Relaxed structures: Hf2V3Cu

In Hf2V3Cu, every Hf atom was replaced by Sc or Zr. Each began in the structure of Hf2V3Cu, and the atoms and the lattice relaxed within its symmetry.

Hf2V3Cu (R-3m), relaxed in GAM (VASP):
{"group": "R-3m", "cell": {"a": 5.089, "c": 13.029}, "sites": [["Cu", "3a", 0, 0, 0], ["Hf", "6c", 0, 0, 0.3744], ["V", "9d", 0, 0.5, 0.5]]}

Sc2V3Cu (R-3m), unstable to distortion according to a learned potential, relaxed in PBEsol (GPAW):
{"group": "R-3m", "cell": {"a": 4.925, "c": 13.435}, "sites": [["Cu", "3a", 0, 0, 0], ["Sc", "6c", 0, 0, 0.3736], ["V", "9d", 0, 0.5, 0.5]]}

Sc2V3Cu (R-3m), unstable to distortion according to a learned potential, relaxed in GAM (VASP):
{"group": "R-3m", "cell": {"a": 5.06, "c": 13.526}, "sites": [["Cu", "3a", 0, 0, 0], ["Sc", "6c", 0, 0, 0.374], ["V", "9d", 0, 0.5, 0.5]]}

Zr2V3Cu (R-3m), relaxed in PBEsol (GPAW):
{"group": "R-3m", "cell": {"a": 5.001, "c": 13.083}, "sites": [["Cu", "3a", 0, 0, 0], ["V", "9d", 0, 0.5, 0.5], ["Zr", "6c", 0, 0, 0.3729]]}

Zr2V3Cu (R-3m), relaxed in GAM (VASP):
{"group": "R-3m", "cell": {"a": 5.117, "c": 13.178}, "sites": [["Cu", "3a", 0, 0, 0], ["V", "9d", 0, 0.5, 0.5], ["Zr", "6c", 0, 0, 0.3738]]}
